Relaxed structures: InAlPAs

A uniaxial stress strained InAlPAs along [100]. Positive strain is tensile. Indices refer to the conventional cell of the ordered crystal (Pmm2). On the tetragonal axes of the simpler crystal in which P and As aren't told apart, [100] is of the type <100>. The atoms and the rest of the lattice relaxed, so that the only stress is the imposed one.

InAlPAs (Pmm2), -2% uniaxial strain along [100], relaxed in PBEsol (VASP):
{"group": "Pmm2", "cell": {"a": 3.986, "b": 4.096, "c": 5.833}, "sites": [["Al", "1a", 0, 0, 0.0066], ["As", "1b", 0, 0.5, 0.7732], ["In", "1d", 0.5, 0.5, 0.4891], ["P", "1c", 0.5, 0, 0.2311]]}

InAlPAs (Pmm2), -1% uniaxial strain along [100], relaxed in PBEsol (VASP):
{"group": "Pmm2", "cell": {"a": 4.026, "b": 4.094, "c": 5.803}, "sites": [["Al", "1a", 0, 0, 0.0074], ["As", "1b", 0, 0.5, 0.7724], ["In", "1d", 0.5, 0.5, 0.49], ["P", "1c", 0.5, 0, 0.2301]]}

InAlPAs (Pmm2), +1% uniaxial strain along [100], relaxed in PBEsol (VASP):
{"group": "Pmm2", "cell": {"a": 4.092, "b": 4.108, "c": 5.742}, "sites": [["Al", "1a", 0, 0, 0.991], ["As", "1c", 0.5, 0, 0.229], ["In", "1d", 0.5, 0.5, 0.5082], ["P", "1b", 0, 0.5, 0.7718]]}

InAlPAs (Pmm2), +2% uniaxial strain along [100], relaxed in PBEsol (VASP):
{"group": "Pmm2", "cell": {"a": 4.092, "b": 4.148, "c": 5.709}, "sites": [["Al", "1a", 0, 0, 0.9902], ["As", "1c", 0.5, 0, 0.2296], ["In", "1d", 0.5, 0.5, 0.5074], ["P", "1b", 0, 0.5, 0.7728]]}

InAlPAs (Pmm2), +2% uniaxial strain along [100], other dimensions held, relaxed in PBEsol (VASP):
{"group": "Pmm2", "cell": {"a": 4.093, "b": 4.148, "c": 5.773}, "sites": [["Al", "1a", 0, 0, 0.9904], ["As", "1c", 0.5, 0, 0.2299], ["In", "1d", 0.5, 0.5, 0.5073], ["P", "1b", 0, 0.5, 0.7724]]}
